Zr2Sc4VTe2 (Amm2)

This crystal was modelled from Zr6NiTe2 (P-62m) by replacing Ni by V, then replacing 66.7% of the Zr by Sc in an ordered pattern.

We optimised the atoms and lattice with plane-wave r2SCAN in VASP, keeping the symmetry. We then ran PBE (GPAW) on the result. For comparison we relaxed it with LDA (VASP) and the machine-learned potential PET-MAD-S 1.6.

Computing times, on virtual CPUs of a shared server
Method | k-points | One run
r2SCAN (VASP) | 5×5×9 | not given
r2SCAN (GPAW) | 5×5×9 | 17 min on 8 CPUs
LDA (VASP) | 5×5×9 | not given
PBE (GPAW) | 5×5×9 | 6.4 min on 8 CPUs
r2SCAN+rVV10 (VASP) | 5×5×9 | not given
PET-MAD-S 1.6 | n/a | under 1 s on 1 CPU
One run is the wall time to compute the 9-atom cell from scratch, at fixed geometry with those k-points, plus any analysis of its bands, orbitals and charges, which differs between methods.

The density of states is a broadened average over interpolated bands, and can be 20% or more from the value at the Fermi level itself.

Method | Formation energy (eV/atom) | Volume per atom (Å³) | Bulk modulus (GPa) | Density of states within 0.4 eV of E_F (states/eV per atom)
r2SCAN | −0.613 | 22.50 | n/a | 0.75
LDA | −0.593 | 20.90 | n/a | 0.84
PET-MAD-S 1.6 | −0.621 | 22.41 | 70 | n/a
PBE | n/a | n/a | n/a | 0.85

It has no band gap in r2SCAN, and the states at the Fermi level are mainly Sc d and Zr d.

At 0 K, PET-MAD-S 1.6 finds no imaginary vibration in a supercell of 18 atoms. Its r2SCAN energy of mixing from Zr6VTe2 and Sc6VTe2 in the P-62m structure is −31 meV/atom.

data_Zr2Sc4VTe2
_symmetry_space_group_name_H-M 'Amm2'
_symmetry_Int_Tables_number 38
_cell_length_a 3.908
_cell_length_b 13.301
_cell_length_c 7.79
_cell_angle_alpha 90
_cell_angle_beta 90
_cell_angle_gamma 90
loop_
_atom_site_label
_atom_site_fract_x
_atom_site_fract_y
_atom_site_fract_z
V1 0.5 0 0.0015
Sc1 0 0 0.2384
Zr1 0 0.383 0.3801
Sc2 0.5 0 0.61
Sc3 0.5 0.1973 0.1959
Te1 0 0.1657 0.499